Relaxed structures: BaMg2

One point defect at a time was put into BaMg2: Mg vacancy (12-fold site); Mg vacancy (6-fold site). The perfect cell has 36 atoms. Its lattice was held, and the atoms relaxed.

BaMg2 (P63/mmc), relaxed in vdW-DF3-opt2 (Quantum ESPRESSO):
{"group": "P6_3/mmc", "cell": {"a": 6.585, "c": 10.507}, "sites": [["Ba", "4f", "1/3", "2/3", 0.5561], ["Mg", "2a", 0, 0, 0], ["Mg", "6h", 0.1623, 0.3246, 0.25]]}

A neutral Mg vacancy (12-fold site) in BaMg2 (P63/mmc), 36-atom cell, relaxed in r2SCAN (VASP):
{"group": "Amm2", "cell": {"a": 10.559, "b": 19.975, "c": 11.532}, "sites": [["Ba", "4c", 0.1973, 0, 0.6682], ["Ba", "4c", 0.306, 0, 0.3359], ["Ba", "8f", 0.1951, 0.1663, 0.1669], ["Ba", "8f", 0.305, 0.1661, 0.8327], ["Mg", "2a", 0, 0, 0.1654], ["Mg", "4c", 0.2469, 0, 0.0055], ["Mg", "4d", 0, 0.0796, 0.9185], ["Mg", "4d", 0, 0.086, 0.423], ["Mg", "4d", 0, 0.1656, 0.6613], ["Mg", "4d", 0, 0.247, 0.4202], ["Mg", "4e", 0.5, 0.0788, 0.0797], ["Mg", "4e", 0.5, 0.0887, 0.5683], ["Mg", "4e", 0.5, 0.1698, 0.3374], ["Mg", "4e", 0.5, 0.2478, 0.5809], ["Mg", "8f", 0.2497, 0.1677, 0.5001]]}

A neutral Mg vacancy (12-fold site) in BaMg2 (P63/mmc), 36-atom cell, relaxed in PBEsol (VASP):
{"group": "Amm2", "cell": {"a": 10.462, "b": 19.642, "c": 11.34}, "sites": [["Ba", "4c", 0.1956, 0, 0.6679], ["Ba", "4c", 0.3065, 0, 0.3354], ["Ba", "8f", 0.1945, 0.1661, 0.1666], ["Ba", "8f", 0.3058, 0.1663, 0.8326], ["Mg", "2a", 0, 0, 0.1668], ["Mg", "4c", 0.2483, 0, 0.0039], ["Mg", "4d", 0, 0.0808, 0.9175], ["Mg", "4d", 0, 0.085, 0.4214], ["Mg", "4d", 0, 0.166, 0.6631], ["Mg", "4d", 0, 0.2482, 0.4188], ["Mg", "4e", 0.5, 0.0801, 0.0803], ["Mg", "4e", 0.5, 0.086, 0.5727], ["Mg", "4e", 0.5, 0.1689, 0.336], ["Mg", "4e", 0.5, 0.2485, 0.5814], ["Mg", "8f", 0.2498, 0.1675, 0.5003]]}

A neutral Mg vacancy (12-fold site) in BaMg2 (P63/mmc), 36-atom cell, relaxed in vdW-DF3-opt2 (Quantum ESPRESSO):
{"group": "Amm2", "cell": {"a": 10.507, "b": 19.755, "c": 11.406}, "sites": [["Ba", "4c", 0.193, 0, 0.3356], ["Ba", "4c", 0.3047, 0, 0.668], ["Ba", "8f", 0.1938, 0.1663, 0.8326], ["Ba", "8f", 0.306, 0.1661, 0.1666], ["Mg", "2b", 0.5, 0, 0.1671], ["Mg", "4c", 0.2513, 0, 0.0032], ["Mg", "4d", 0, 0.0801, 0.0797], ["Mg", "4d", 0, 0.086, 0.5742], ["Mg", "4d", 0, 0.1687, 0.3363], ["Mg", "4d", 0, 0.2486, 0.5816], ["Mg", "4e", 0.5, 0.0808, 0.9176], ["Mg", "4e", 0.5, 0.085, 0.4212], ["Mg", "4e", 0.5, 0.1661, 0.663], ["Mg", "4e", 0.5, 0.2483, 0.4187], ["Mg", "8f", 0.2503, 0.1676, 0.5001]]}

A neutral Mg vacancy (6-fold site) in BaMg2 (P63/mmc), 36-atom cell, relaxed in r2SCAN (VASP):
{"group": "P-31m", "cell": {"a": 11.532, "c": 10.559}, "sites": [["Ba", "6k", 0, 0.3322, 0.056], ["Ba", "6k", 0, 0.335, 0.4431], ["Mg", "1b", 0, 0, 0.5], ["Mg", "2c", "1/3", "2/3", 0], ["Mg", "2d", "1/3", "2/3", 0.5], ["Mg", "6k", 0, 0.1601, 0.7441], ["Mg", "12l", 0.1725, 0.506, 0.7513]]}

A neutral Mg vacancy (6-fold site) in BaMg2 (P63/mmc), 36-atom cell, relaxed in PBEsol (VASP):
{"group": "P-31m", "cell": {"a": 11.34, "c": 10.462}, "sites": [["Ba", "6k", 0, 0.3325, 0.0571], ["Ba", "6k", 0, 0.3347, 0.4424], ["Mg", "1b", 0, 0, 0.5], ["Mg", "2c", "1/3", "2/3", 0], ["Mg", "2d", "1/3", "2/3", 0.5], ["Mg", "6k", 0, 0.162, 0.7461], ["Mg", "12l", 0.1703, 0.5038, 0.7513]]}

A neutral Mg vacancy (6-fold site) in BaMg2 (P63/mmc), 36-atom cell, relaxed in vdW-DF3-opt2 (Quantum ESPRESSO):
{"group": "P-31m", "cell": {"a": 11.406, "c": 10.507}, "sites": [["Ba", "6k", 0, 0.3326, 0.0571], ["Ba", "6k", 0, 0.3347, 0.442], ["Mg", "1b", 0, 0, 0.5], ["Mg", "2c", "1/3", "2/3", 0], ["Mg", "2d", "1/3", "2/3", 0.5], ["Mg", "6k", 0, 0.1617, 0.7469], ["Mg", "12l", 0.1702, 0.5039, 0.7511]]}
